Relaxed structures: BaCuNiAs2

Films of BaCuNiAs2 with (100) faces were cut to different thicknesses. Each has the bulk's composition, and bare surfaces. The in-plane lattice was held at the bulk's, and all atoms relaxed.

The (100) surface of BaCuNiAs2 (I-4m2), 4.2 Å film, relaxed in PBE (Quantum ESPRESSO):
10
Lattice="11.7288 0 0 0 4.2035 0 0 0 15.1057" pbc="T T F"
As 9.343 2.102 5.426
Cu 8.555 0 6.189
As 2.591 2.102 6.524
Ba 11.652 0 7.009
Ni 3.045 0 7.41
Ni 8.91 2.102 7.695
Ba 5.787 2.102 8.097
As 8.456 0 8.582
Cu 2.691 2.102 8.917
As 3.478 0 9.68

The (100) surface of BaCuNiAs2 (I-4m2), 6.3 Å film, relaxed in PBE (Quantum ESPRESSO):
15
Lattice="11.7288 0 0 0 4.2035 0 0 0 17.2114" pbc="T T F"
As 2.286 2.102 6.262
Ba 5.779 2.102 6.325
As 9.697 2.102 6.533
Cu 8.749 0 6.831
Ni 2.985 0 6.851
Ba 0.021 0 8.606
As 4.478 0 8.606
As 7.125 0 8.606
Cu 2.988 2.102 8.606
Ni 8.498 2.102 8.606
Ni 2.985 0 10.36
Cu 8.749 0 10.38
As 9.697 2.102 10.679
As 2.286 2.102 10.95
Ba 5.779 2.102 10.887

The (100) surface of BaCuNiAs2 (I-4m2), 8.4 Å film, relaxed in PBE (Quantum ESPRESSO):
20
Lattice="11.7288 0 0 0 4.2035 0 0 0 19.3171" pbc="T T F"
As 2.5 2.102 6.239
As 9.441 2.102 6.39
Ba 5.861 2.102 6.576
Ni 3.188 0 6.941
Cu 8.573 0 6.916
Ba 0.042 0 7.88
Cu 3.056 2.102 8.619
Ni 8.532 2.102 8.642
As 4.333 0 8.948
As 7.255 0 8.887
As 1.39 2.102 10.43
As 10.197 2.102 10.369
Ni 2.668 0 10.675
Cu 8.92 0 10.698
Ba 5.906 2.102 11.437
Cu 2.708 2.102 12.401
Ni 9.053 2.102 12.376
Ba 11.725 0 12.741
As 3.576 0 12.927
As 8.365 0 13.078
